Pb2Sn2S2TeSe (Pmm2)

This crystal was derived from PbSnSTe (Pmm2; itself made from PbS by substitution) by making a 1 + 1 superlattice of Te and Se (001) planes (on the ordered crystal's own axes).

We optimised the atoms and lattice with plane-wave PBE in VASP, keeping the symmetry. For comparison we relaxed it with the machine-learned potential MACE-MPA-0.

Computing times, on virtual CPUs of a shared server
Method | k-points | One run
PBE (VASP) | 6×4×3 | not given
SCAN (GPAW) | 6×4×3 | 4 min on 6 CPUs
MACE-MPA-0 | n/a | under 1 s on 1 CPU
One run is the wall time to compute the 8-atom cell from scratch, at fixed geometry with those k-points, plus any analysis of its bands, orbitals and charges, which differs between methods.

The formation energy's elemental references include the S8 molecule.

The crystal is orthorhombic (Pmm2). Its primitive cell in POSCAR format:
Pb2Sn2S2TeSe
1.0
4.2813 0 0
0 6.163 0
0 0 9.1106
S Sn Se Te Pb
2 2 1 1 2
Direct
0 0.5 0.1029
0 0.5 0.5911
0.5 0.5 0.4029
0.5 0.5 0.9149
0.5 0 0.3703
0.5 0 0.8692
0 0 0.1371
0 0 0.6115

The polar vibrations of monochalcogenides of Ge, Sn or Pb are sensitive to the pseudopotential, the basis and, with a narrow gap or none, the k-mesh. Under one functional, two programs can differ on them by tens of cm⁻¹, and even on whether the cell is stable, so a difference between methods needn't come from the functional. At 0 K, local-orbital PBE in the program CP2K finds it unstable, with imaginary vibration at the zone centre (down to 31i cm⁻¹).

Formation energy (eV/atom): PBE gives −0.406, MACE-MPA-0 gives −0.428
Volume per atom (Å³): PBE gives 30.05, MACE-MPA-0 gives 30.08

It has no band gap in PBE.